Relaxed structures: Pt2Ge

In Pt2Ge, one Pt atom in 18 (11-fold site) was replaced by Ga or Pb. All runs used one cell of 27 atoms, in which the atoms and the lattice relaxed.

Pt2Ge (P31m), relaxed in HSE12s:
{"group": "P31m", "cell": {"a": 6.672, "c": 3.547}, "sites": [["Ge", "1a", 0, 0, 0.0001], ["Ge", "2b", "1/3", "2/3", 0.4993], ["Pt", "3c", 0, 0.2767, 0.5003], ["Pt", "3c", 0, 0.615, 0.0002]]}

Ga substituting for Pt (11-fold site) in Pt2Ge (P31m), 1 in 18, relaxed in r2SCAN:
27
Lattice="3.4247 -5.9011 3.4588 3.4247 5.9011 3.4588 -6.8636 0 3.4718" pbc="T T T"
Ge 0.002 0 0.035
Pt -2.126 0 1.697
Pt 1.073 -1.515 1.917
Pt 1.073 1.515 1.917
Pt 2.269 -3.708 3.461
Pt -1.315 -2.264 3.453
Pt -4.279 0 3.523
Ge -0.352 0 3.534
Ga 2.518 0 3.517
Pt -1.315 2.264 3.453
Pt 2.269 3.708 3.461
Pt 4.672 0 4.945
Pt 1.062 -1.588 5.032
Pt 1.062 1.588 5.032
Ge -3.409 -2.143 5.069
Ge -3.409 2.143 5.069
Pt -2.402 -4.351 5.165
Ge 0.001 -3.85 5.211
Ge 0.001 3.85 5.211
Pt -2.402 4.351 5.165
Ge 3.518 -2.121 5.369
Pt -2.25 0 5.415
Ge 3.518 2.121 5.369
Pt 2.599 0 6.807
Pt -1.258 -2.264 6.896
Ge -0.026 0 6.857
Pt -1.258 2.264 6.896

Ga substituting for Pt (11-fold site) in Pt2Ge (P31m), 1 in 18, relaxed in PBEsol:
27
Lattice="3.4336 -5.92 3.3729 3.4336 5.92 3.3729 -6.883 0 3.3871" pbc="T T T"
Ge -0.008 0 0.023
Pt -2.12 0 1.652
Pt 1.077 -1.523 1.866
Pt 1.077 1.523 1.866
Pt 2.271 -3.72 3.376
Pt -1.32 -2.255 3.37
Pt -4.294 0 3.423
Pt -1.32 2.255 3.37
Pt 2.271 3.72 3.376
Ge -0.324 0 3.458
Ga 2.541 0 3.454
Ge -3.421 -2.136 4.946
Pt 1.063 -1.624 4.927
Pt 4.733 0 4.873
Pt 1.063 1.624 4.927
Ge -3.421 2.136 4.946
Pt -2.417 -4.352 5.027
Pt -2.417 4.352 5.027
Ge -0.007 -3.881 5.074
Ge -0.007 3.881 5.074
Ge 3.533 -2.127 5.217
Ge 3.533 2.127 5.217
Pt -2.243 0 5.267
Pt 2.598 0 6.638
Pt -1.293 -2.273 6.73
Ge -0.038 0 6.677
Pt -1.293 2.273 6.73

Ga substituting for Pt (11-fold site) in Pt2Ge (P31m), 1 in 18, relaxed in HSE06:
27
Lattice="3.4242 -5.8917 3.4229 3.4242 5.8917 3.4229 -6.8582 0 3.4315" pbc="T T T"
Ge -0.008 0 0.015
Pt -2.07 0 1.677
Pt 1.058 -1.507 1.874
Pt 1.058 1.507 1.874
Pt 2.259 -3.673 3.423
Pt -1.314 -2.254 3.427
Pt -1.314 2.254 3.427
Pt 2.259 3.673 3.423
Pt -4.253 0 3.464
Ge -0.317 0 3.509
Ga 2.53 0 3.493
Pt 4.719 0 4.922
Ge -3.411 -2.131 5.02
Pt 1.05 -1.594 5.016
Pt 1.05 1.594 5.016
Ge -3.411 2.131 5.02
Pt -2.419 -4.351 5.094
Ge -0.002 -3.875 5.142
Ge -0.002 3.875 5.142
Pt -2.419 4.351 5.094
Ge 3.52 -2.113 5.306
Pt -2.231 0 5.346
Ge 3.52 2.113 5.306
Pt 2.63 0 6.745
Pt -1.28 -2.287 6.82
Ge -0.039 0 6.776
Pt -1.28 2.287 6.82

Ga substituting for Pt (11-fold site) in Pt2Ge (P31m), 1 in 18, relaxed in HSE12s:
27
Lattice="3.413 -5.8751 3.4248 3.413 5.8751 3.4248 -6.833 0 3.4305" pbc="T T T"
Ge -0.01 0 0.012
Pt -2.046 0 1.677
Pt 1.048 -1.497 1.87
Pt 1.048 1.497 1.87
Pt 2.248 -3.652 3.424
Pt -1.31 -2.252 3.429
Pt -1.31 2.252 3.429
Pt 2.248 3.652 3.424
Pt -4.228 0 3.461
Ge -0.316 0 3.515
Ga 2.524 0 3.494
Pt 4.711 0 4.923
Ge -3.4 -2.124 5.021
Pt 1.045 -1.583 5.023
Pt 1.045 1.583 5.023
Ge -3.4 2.124 5.021
Pt -2.414 -4.343 5.095
Ge 0.001 -3.868 5.141
Ge 0.001 3.868 5.141
Pt -2.414 4.343 5.095
Ge 3.51 -2.107 5.309
Pt -2.219 0 5.35
Ge 3.51 2.107 5.309
Pt -1.274 -2.289 6.819
Ge -0.037 0 6.779
Pt 2.634 0 6.753
Pt -1.274 2.289 6.819

Pb substituting for Pt (11-fold site) in Pt2Ge (P31m), 1 in 18, relaxed in r2SCAN:
27
Lattice="3.3484 -5.7513 3.7284 3.3484 5.7513 3.7284 -6.7023 0 3.7336" pbc="T T T"
Ge 0.018 0 0.051
Pt -1.931 0 1.765
Pt 0.917 -1.528 1.868
Pt 0.917 1.528 1.868
Pt 2.277 -3.31 3.729
Pt -1.31 -2.213 3.699
Pt -4.131 0 3.695
Ge -0.146 0 3.688
Pt -1.31 2.213 3.699
Pt 2.277 3.31 3.729
Pb 2.769 0 3.791
Ge -3.384 -2.028 5.241
Ge -3.384 2.028 5.241
Pt -1.913 0 5.489
Pt -2.428 -4.231 5.582
Ge -0.037 -3.803 5.599
Pt 0.899 -1.581 5.594
Pt 0.899 1.581 5.594
Ge -0.037 3.803 5.599
Pt -2.428 4.231 5.582
Pt 4.944 0 5.777
Ge 3.45 -1.967 6.032
Ge 3.45 1.967 6.032
Pt -1.433 -2.139 7.449
Ge -0.104 0 7.422
Pt 2.527 0 7.425
Pt -1.433 2.139 7.449

Pb substituting for Pt (11-fold site) in Pt2Ge (P31m), 1 in 18, relaxed in PBEsol:
27
Lattice="3.3518 -5.7594 3.6556 3.3518 5.7594 3.6556 -6.7022 0 3.6544" pbc="T T T"
Pt -1.91 0 1.71
Pt 0.939 -1.519 1.845
Pt 0.939 1.519 1.845
Pt -1.312 -2.213 3.615
Pt -4.101 0 3.601
Ge -0.133 0 3.622
Pt -1.312 2.213 3.615
Pt 2.292 -3.3 3.682
Ge -6.65 0 3.705
Pb 2.764 0 3.725
Pt 2.292 3.3 3.682
Ge -3.374 -2.032 5.131
Ge -3.374 2.032 5.131
Ge -0.024 -3.816 5.444
Pt -1.902 0 5.379
Ge -0.024 3.816 5.444
Pt -2.424 -4.239 5.461
Pt 0.878 -1.579 5.505
Pt 0.878 1.579 5.505
Pt -2.424 4.239 5.461
Pt 4.954 0 5.7
Ge 3.458 -1.978 5.887
Ge 3.458 1.978 5.887
Pt -1.487 -2.14 7.31
Ge -0.129 0 7.289
Pt 2.531 0 7.27
Pt -1.487 2.14 7.31

Pb substituting for Pt (11-fold site) in Pt2Ge (P31m), 1 in 18, relaxed in HSE06:
27
Lattice="3.3543 -5.7582 3.6868 3.3543 5.7582 3.6868 -6.6958 0 3.6755" pbc="T T T"
Pt -1.901 0 1.729
Pt 0.931 -1.518 1.854
Pt 0.931 1.518 1.854
Pt -1.311 -2.22 3.641
Pt -4.089 0 3.632
Ge -0.142 0 3.643
Pt -1.311 2.22 3.641
Pt 2.254 -3.33 3.708
Ge -6.638 0 3.718
Pt 2.254 3.33 3.708
Pb 2.763 0 3.754
Ge -3.364 -2.029 5.187
Ge -3.364 2.029 5.187
Pt -1.884 0 5.428
Pt -2.414 -4.234 5.504
Ge -0.015 -3.815 5.482
Pt 0.878 -1.572 5.544
Pt 0.878 1.572 5.544
Ge -0.015 3.815 5.482
Pt -2.414 4.234 5.504
Pt 4.963 0 5.733
Ge 3.458 -1.976 5.924
Ge 3.458 1.976 5.924
Ge -0.107 0 7.348
Pt 2.551 0 7.328
Pt -1.449 -2.151 7.37
Pt -1.449 2.151 7.37

Pb substituting for Pt (11-fold site) in Pt2Ge (P31m), 1 in 18, relaxed in HSE12s:
27
Lattice="3.3505 -5.744 3.6833 3.3505 5.744 3.6833 -6.6821 0 3.6664" pbc="T T T"
Pt -1.89 0 1.728
Pt 0.928 -1.512 1.849
Pt 0.928 1.512 1.849
Pt -1.308 -2.219 3.636
Pt -4.074 0 3.623
Ge -0.145 0 3.639
Pt -1.308 2.219 3.636
Pt 2.239 -3.327 3.702
Ge -6.624 0 3.704
Pt 2.239 3.327 3.702
Pb 2.759 0 3.751
Ge -3.356 -2.023 5.182
Ge -3.356 2.023 5.182
Pt -1.877 0 5.426
Pt -2.408 -4.224 5.495
Ge -0.012 -3.807 5.476
Pt 0.879 -1.566 5.536
Pt 0.879 1.566 5.536
Ge -0.012 3.807 5.476
Pt -2.408 4.224 5.495
Pt 4.958 0 5.72
Ge 3.454 -1.972 5.912
Ge 3.454 1.972 5.912
Ge -0.097 0 7.338
Pt 2.558 0 7.321
Pt -1.432 -2.156 7.358
Pt -1.432 2.156 7.358
